Relaxed structures: Hf2V2GeSi

In Hf2V2GeSi, one V atom in 8 was replaced by Zr or Mo. All runs used one cell of 24 atoms, in which the atoms and the lattice relaxed.

Zr substituting for V in Hf2V2GeSi (P4mm), 1 in 8, relaxed in PBEsol:
{"group": "Imm2", "cell": {"a": 7.329, "b": 7.34, "c": 14.454}, "sites": [["Ge", "4c", 0.2404, 0, 0.6271], ["Ge", "4c", 0.249, 0, 0.126], ["Hf", "4c", 0.2476, 0.5, 0.3202], ["Hf", "4c", 0.2499, 0, 0.3208], ["Hf", "4d", 0, 0.2506, 0.1828], ["Hf", "4d", 0, 0.2528, 0.6833], ["Si", "4d", 0, 0.2406, 0.8734], ["Si", "4d", 0, 0.2499, 0.3743], ["V", "2a", 0, 0, 0.4968], ["V", "2a", 0, 0, 0.9986], ["V", "2b", 0, 0.5, 0.4981], ["V", "8e", 0.2401, 0.2602, 0.4979], ["Zr", "2b", 0, 0.5, 0.999]]}

Mo substituting for V in Hf2V2GeSi (P4mm), 1 in 8, relaxed in PBEsol:
{"group": "Imm2", "cell": {"a": 7.279, "b": 7.311, "c": 14.339}, "sites": [["Ge", "4d", 0, 0.2506, 0.6254], ["Ge", "4d", 0, 0.254, 0.1241], ["Hf", "4c", 0.248, 0, 0.5673], ["Hf", "4c", 0.2494, 0, 0.0678], ["Hf", "4d", 0, 0.2487, 0.929], ["Hf", "4d", 0, 0.25, 0.4292], ["Mo", "2a", 0, 0, 0.2516], ["Si", "4c", 0.2471, 0.5, 0.875], ["Si", "4c", 0.2496, 0.5, 0.3745], ["V", "2a", 0, 0, 0.7519], ["V", "2b", 0, 0.5, 0.252], ["V", "2b", 0, 0.5, 0.7519], ["V", "8e", 0.2479, 0.2472, 0.752]]}
